Relaxed structures: LuSc2N3

The amount of C in LuSc2N3 was varied, by putting it in place of one N atom (next to 6 Sc) in cells of 24 and 12 atoms. In each cell the atoms and the lattice relaxed.

C substituting for N (next to 6 Sc) in LuSc2N3 (P-3m1), 8.33% C, relaxed in PBEsol (VASP):
{"group": "P-3m1", "cell": {"a": 6.459, "c": 7.902}, "sites": [["C", "1b", 0, 0, 0.5], ["Lu", "1a", 0, 0, 0], ["Lu", "3e", 0, 0.5, 0], ["N", "2d", "1/3", "2/3", 0.8267], ["N", "3f", 0, 0.5, 0.5], ["N", "6i", 0.1674, 0.3347, 0.1722], ["Sc", "2d", "1/3", "2/3", 0.3377], ["Sc", "6i", 0.1678, 0.3355, 0.6636]]}

C substituting for N (next to 6 Sc) in LuSc2N3 (P-3m1), 16.7% C, relaxed in PBEsol (VASP):
12
Lattice="3.2251 0 0 -1.6126 2.793 0 0 0 15.986" pbc="T T T"
N 0 1.862 1.304
Sc 1.613 0.931 2.595
C 0 0 3.997
Sc 0 1.862 5.398
N 1.613 0.931 6.689
Lu 0 0 8.054
N 0 1.862 9.424
Sc 1.613 0.931 10.711
N 0 0 11.99
Sc 0 1.862 13.268
N 1.613 0.931 14.555
Lu 0 0 15.925
